Tetragonal Ba6HfTiO10 from first principles

This crystal was modelled from Ba3TiO5 (I4/mcm) by replacing 50% of the Ti by Hf in an ordered pattern.

We optimised the atoms and lattice with plane-wave PBE in VASP, keeping the symmetry. We then ran the hybrid PBE0 (VASP) on the result. For comparison we relaxed it with the machine-learned potential SevenNet-0.

Computing times, on virtual CPUs of a shared server
Method | k-points | One run
PBE (VASP) | 4×4×4 | not given
TPSS (Quantum ESPRESSO) | 4×4×4 | 24 min on 16 CPUs
PBE0 (VASP) | 2×2×2 | not given
SevenNet-0 | n/a | under 1 s on 1 CPU
One run is the wall time to compute the 18-atom cell from scratch, at fixed geometry with those k-points, plus any analysis of its bands, orbitals and charges, which differs between methods.

{"space_group": "I-42m (No. 121)", "abc_angstrom": [7.449, 7.449, 12.242], "angles": [90, 90, 90], "sites": [["O", "8i", 0.146, 0.146, 0.4031], ["O", "8i", 0.138, 0.138, 0.0914], ["O", "4d", 0, 0.5, 0.25], ["Hf", "2b", 0, 0, 0.5], ["Ti", "2a", 0, 0, 0], ["Ba", "4c", 0, 0.5, 0], ["Ba", "8i", 0.3178, 0.3178, 0.2516]]}

At 0 K, SevenNet-0 finds it unstable, with imaginary vibration at the zone centre (down to 93i cm⁻¹).

Method | Band gap (eV) | Formation energy (eV/atom) | Volume per atom (Å³)
PBE | 2.80 | −2.878 | 18.87
PBE0 | 4.88 | n/a | n/a
SevenNet-0 | n/a | −2.929 | 18.90

In PBE the gap is nearly direct; the valence edge is mainly O p.